Relaxed structures: W3Ag

Biaxial strain was applied to W3Ag in the (010) plane. Positive strain is tensile. Indices refer to the conventional cell of the ordered crystal (P2/m). On the cubic axes of the simpler crystal in which Ag and W aren't told apart, (010) is of the type {110}. The atoms and the rest of the lattice relaxed, so that the only stress is the imposed one.

W3Ag (P2/m), +1% biaxial strain in the (010) plane, relaxed in PBE (VASP):
{"group": "P2/m", "cell": {"a": 5.407, "b": 4.46, "c": 5.663, "beta": 103.14}, "sites": [["Ag", "2n", 0.2493, 0.5, 0.8682], ["W", "1a", 0, 0, 0], ["W", "1c", 0, 0, 0.5], ["W", "2m", 0.4817, 0, 0.2492], ["W", "2n", 0.2633, 0.5, 0.3756]]}

W3Ag (P2/m), +2% biaxial strain in the (010) plane, relaxed in PBE (VASP):
{"group": "P2/m", "cell": {"a": 5.46, "b": 4.418, "c": 5.719, "beta": 103.14}, "sites": [["Ag", "2n", 0.2492, 0.5, 0.868], ["W", "1a", 0, 0, 0], ["W", "1c", 0, 0, 0.5], ["W", "2m", 0.4791, 0, 0.2487], ["W", "2n", 0.2624, 0.5, 0.3763]]}

W3Ag (P2/m), +3% biaxial strain in the (010) plane, relaxed in PBE (VASP):
{"group": "P2/m", "cell": {"a": 5.514, "b": 4.378, "c": 5.775, "beta": 103.14}, "sites": [["Ag", "2n", 0.2493, 0.5, 0.8675], ["W", "1a", 0, 0, 0], ["W", "1c", 0, 0, 0.5], ["W", "2m", 0.4765, 0, 0.2484], ["W", "2n", 0.2614, 0.5, 0.3767]]}

W3Ag (P2/m), +3% biaxial strain in the (010) plane, other dimensions held, relaxed in PBE (VASP):
{"group": "P2/m", "cell": {"a": 5.514, "b": 4.501, "c": 5.775, "beta": 103.14}, "sites": [["Ag", "2n", 0.2475, 0.5, 0.8675], ["W", "1a", 0, 0, 0], ["W", "1c", 0, 0, 0.5], ["W", "2m", 0.4784, 0, 0.2495], ["W", "2n", 0.2662, 0.5, 0.3776]]}
